Relaxed structures: YbAgO2

One point defect at a time was put into YbAgO2: Yb vacancy; O interstitial; H interstitial. The perfect cell has 28 atoms. Its lattice was held, and the atoms relaxed.

YbAgO2 (R-3m), relaxed in r2SCAN:
{"group": "R-3m", "cell": {"a": 3.435, "c": 18.583}, "sites": [["Ag", "3a", 0, 0, 0], ["O", "6c", 0, 0, 0.1102], ["Yb", "3b", 0, 0, 0.5]]}

YbAgO2 (R-3m), relaxed in PBEsol:
{"group": "R-3m", "cell": {"a": 3.419, "c": 18.421}, "sites": [["Ag", "3a", 0, 0, 0], ["O", "6c", 0, 0, 0.1098], ["Yb", "3b", 0, 0, 0.5]]}

A neutral Yb vacancy in YbAgO2 (R-3m), 28-atom cell, relaxed in r2SCAN:
{"group": "R-3", "cell": {"a": 9.088, "c": 18.583}, "sites": [["Ag", "3b", 0, 0, 0.5], ["Ag", "18f", 0.0593, 0.7939, 0.1686], ["O", "6c", 0, 0, 0.3887], ["O", "18f", 0.0467, 0.8093, 0.2769], ["O", "18f", 0.0557, 0.78, 0.0621], ["Yb", "18f", 0.0508, 0.8079, 0.667]]}

A neutral Yb vacancy in YbAgO2 (R-3m), 28-atom cell, relaxed in PBEsol:
{"group": "R-3", "cell": {"a": 9.046, "c": 18.421}, "sites": [["Ag", "3b", 0, 0, 0.5], ["Ag", "18f", 0.0597, 0.6022, 0.8353], ["O", "6c", 0, 0, 0.389], ["O", "18f", 0.0474, 0.8093, 0.2761], ["O", "18f", 0.0565, 0.7803, 0.0622], ["Yb", "18f", 0.0504, 0.808, 0.6675]]}

A neutral O interstitial in YbAgO2 (R-3m), 28-atom cell, relaxed in r2SCAN:
{"group": "R3", "cell": {"a": 9.088, "c": 18.583}, "sites": [["Ag", "3a", 0, 0, 0.8569], ["Ag", "9b", 0.0491, 0.7936, 0.5251], ["Ag", "9b", 0.1596, 0.4328, 0.8614], ["O", "3a", 0, 0, 0.5076], ["O", "3a", 0, 0, 0.7464], ["O", "3a", 0, 0, 0.9674], ["O", "9b", 0.0484, 0.8045, 0.6344], ["O", "9b", 0.0532, 0.7948, 0.4161], ["O", "9b", 0.1424, 0.4274, 0.7503], ["O", "9b", 0.1502, 0.4361, 0.9726], ["Yb", "3a", 0, 0, 0.3756], ["Yb", "9b", 0.0479, 0.8112, 0.0255], ["Yb", "9b", 0.1422, 0.4293, 0.3561]]}

A neutral O interstitial in YbAgO2 (R-3m), 28-atom cell, relaxed in PBEsol:
{"group": "R3", "cell": {"a": 9.046, "c": 18.421}, "sites": [["Ag", "3a", 0, 0, 0.7141], ["Ag", "9b", 0.0481, 0.7926, 0.3823], ["Ag", "9b", 0.1619, 0.4335, 0.7185], ["O", "3a", 0, 0, 0.3658], ["O", "3a", 0, 0, 0.6039], ["O", "3a", 0, 0, 0.8241], ["O", "9b", 0.0481, 0.8043, 0.4913], ["O", "9b", 0.0533, 0.795, 0.2736], ["O", "9b", 0.1426, 0.4271, 0.6079], ["O", "9b", 0.1507, 0.4367, 0.8292], ["Yb", "3a", 0, 0, 0.2326], ["Yb", "9b", 0.0483, 0.8115, 0.8827], ["Yb", "9b", 0.1421, 0.4293, 0.2131]]}

A neutral H interstitial in YbAgO2 (R-3m), 28-atom cell, relaxed in r2SCAN:
29
Lattice="3.4349 3.9663 6.1942 1.7175 -4.9579 6.1942 5.1524 -0.9916 -6.1942" pbc="T T T"
O 5.14 -0.971 -4.143
O 5.142 -2.893 -2.005
O 3.412 -0.003 -2.03
O 6.845 0.001 -2.025
Ag 5.068 -2.904 0.031
Ag 3.447 -0.005 0.024
Ag 6.841 -0.011 0.034
Ag 8.554 2.923 0.027
O 5.16 -2.995 2.061
O 3.452 0.033 2.075
O 6.888 -0.025 2.084
Yb 3.411 -3.976 3.089
Yb 1.722 -0.983 3.059
Yb 5.15 -1.018 3.116
Yb 6.853 1.986 3.079
Yb 6.821 -4 3.168
Yb 8.56 -0.915 3.275
Yb 3.489 1.918 3.28
O 3.411 -1.992 4.103
O 6.879 -2.024 4.175
O 5.212 0.949 4.207
Ag 2.72 -2.336 6.067
Ag 6.893 -2.054 6.225
Ag 5.191 1.013 6.242
H 4.288 -1.516 7.599
O 3.564 -1.909 8.116
O 6.798 -2.014 8.267
O 5.087 0.948 8.274
O 5.137 -1.007 10.385

A neutral H interstitial in YbAgO2 (R-3m), 28-atom cell, relaxed in PBEsol:
29
Lattice="3.4191 3.9481 6.1403 1.7096 -4.9351 6.1403 5.1287 -0.987 -6.1403" pbc="T T T"
O 5.116 -0.971 -4.114
O 5.109 -2.875 -1.986
O 3.401 -0.007 -2.009
O 6.806 -0.008 -2.001
Ag 5.045 -2.893 0.029
Ag 3.455 -0.025 0.022
Ag 6.782 -0.011 0.032
Ag 8.512 2.926 0.026
O 5.127 -2.985 2.038
O 3.438 0.035 2.05
O 6.853 -0.03 2.057
Yb 1.714 -0.982 3.033
Yb 6.818 1.977 3.041
Yb 3.394 -3.957 3.069
Yb 6.794 -3.98 3.127
Yb 5.124 -1.014 3.09
Yb 8.518 -0.913 3.251
Yb 3.469 1.908 3.263
O 3.396 -1.981 4.078
O 6.841 -2.016 4.147
O 5.194 0.946 4.178
Ag 2.692 -2.315 6.021
Ag 6.873 -2.05 6.172
Ag 5.184 1.026 6.19
H 4.296 -1.507 7.518
O 3.558 -1.896 8.045
O 6.758 -2.005 8.189
O 5.06 0.942 8.198
O 5.115 -1.001 10.301
